Crystal record: NaH6SeO6F (R3)

NaH6SeO6F was built from NaH6TeO6F (R3) by replacing Te by Se.

How was it computed?
PBE: plane-wave DFT (ABINIT), gave the structure
HSEsol: hybrid DFT (VASP), at the PBE geometry
SevenNet-0: machine-learned potential, relaxed for itself
r2SCAN: meta-GGA DFT (GPAW), at the PBE geometry

Computing times, on virtual CPUs of a shared server
Method | k-points | One run
PBE (ABINIT) | 5×5×5 | 3.3 min on 16 CPUs
r2SCAN (GPAW) | 5×5×5 | not given
HSEsol (VASP) | 3×3×3 | not given
SevenNet-0 | n/a | under 1 s on 1 CPU
One run is the wall time to compute the 15-atom cell from scratch, at fixed geometry with those k-points, plus any analysis of its bands, orbitals and charges, which differs between methods.

Where are the atoms?
data_NaH6SeO6F
_symmetry_space_group_name_H-M 'R3'
_symmetry_Int_Tables_number 146
_cell_length_a 6.028
_cell_length_b 6.028
_cell_length_c 13.111
_cell_angle_alpha 90
_cell_angle_beta 90
_cell_angle_gamma 120
loop_
_atom_site_label
_atom_site_fract_x
_atom_site_fract_y
_atom_site_fract_z
H1 0.3016 0.1707 0.1364
H2 0.0658 0.4587 0.252
O1 0.2562 0.2468 0.0786
O2 0.3993 0.1067 0.2561
F1 0 0 0.561
Na1 0 0 0.3755
Se1 0 0 0.0013

Na has 1 F at 2.43 and 6 O at 2.38 to 2.67 Å; Se has 6 O at 1.82 Å.

What does the calculation predict?
Property | Method and value
Band gap (eV) | PBE gives 3.12, HSEsol gives 5.08, r2SCAN gives 3.72
Formation energy (eV/atom) | PBE gives −1.067, SevenNet-0 gives −1.132
Volume per atom (Å³) | PBE gives 9.17, SevenNet-0 gives 9.07
Bulk modulus (GPa) | SevenNet-0 gives 35

In PBE the gap is indirect; the valence edge is mainly O p; the conduction edge is mainly O p and Se s.

What is known of its stability?
At 0 K, SevenNet-0 finds no imaginary vibration at the zone centre.